Relaxed structures: ScAu2InO4

One point defect at a time was put into ScAu2InO4: O vacancy (next to 1 Au and 3 Sc); In-on-Au antisite; Sc interstitial. The perfect cell has 32 atoms. Its lattice was held, and the atoms relaxed.

ScAu2InO4 (P-3m1), relaxed in PBE (Quantum ESPRESSO):
{"group": "P-3m1", "cell": {"a": 3.31, "c": 12.378}, "sites": [["Au", "2d", "1/3", "2/3", 0.2452], ["In", "1b", 0, 0, 0.5], ["O", "2d", "1/3", "2/3", 0.079], ["O", "2d", "1/3", "2/3", 0.4132], ["Sc", "1a", 0, 0, 0]]}

A neutral O vacancy (next to 1 Au and 3 Sc) in ScAu2InO4 (P-3m1), 32-atom cell, relaxed in PBE (Quantum ESPRESSO):
{"group": "P3m1", "cell": {"a": 6.619, "c": 12.378}, "sites": [["Au", "1a", 0, 0, 0.829], ["Au", "1b", "1/3", "2/3", 0.2477], ["Au", "3d", 0.3304, 0.1652, 0.2403], ["Au", "3d", 0.5006, 0.0012, 0.7528], ["In", "1c", "2/3", "1/3", 0.4948], ["In", "3d", 0.1637, 0.3275, 0.5011], ["O", "1a", 0, 0, 0.5841], ["O", "1b", "1/3", "2/3", 0.0793], ["O", "1b", "1/3", "2/3", 0.4149], ["O", "3d", 0.0027, 0.5013, 0.9194], ["O", "3d", 0.3254, 0.1627, 0.072], ["O", "3d", 0.3356, 0.1678, 0.4077], ["O", "3d", 0.5016, 0.0032, 0.5861], ["Sc", "1c", "2/3", "1/3", 0.9918], ["Sc", "3d", 0.1711, 0.3422, 0.9999]]}
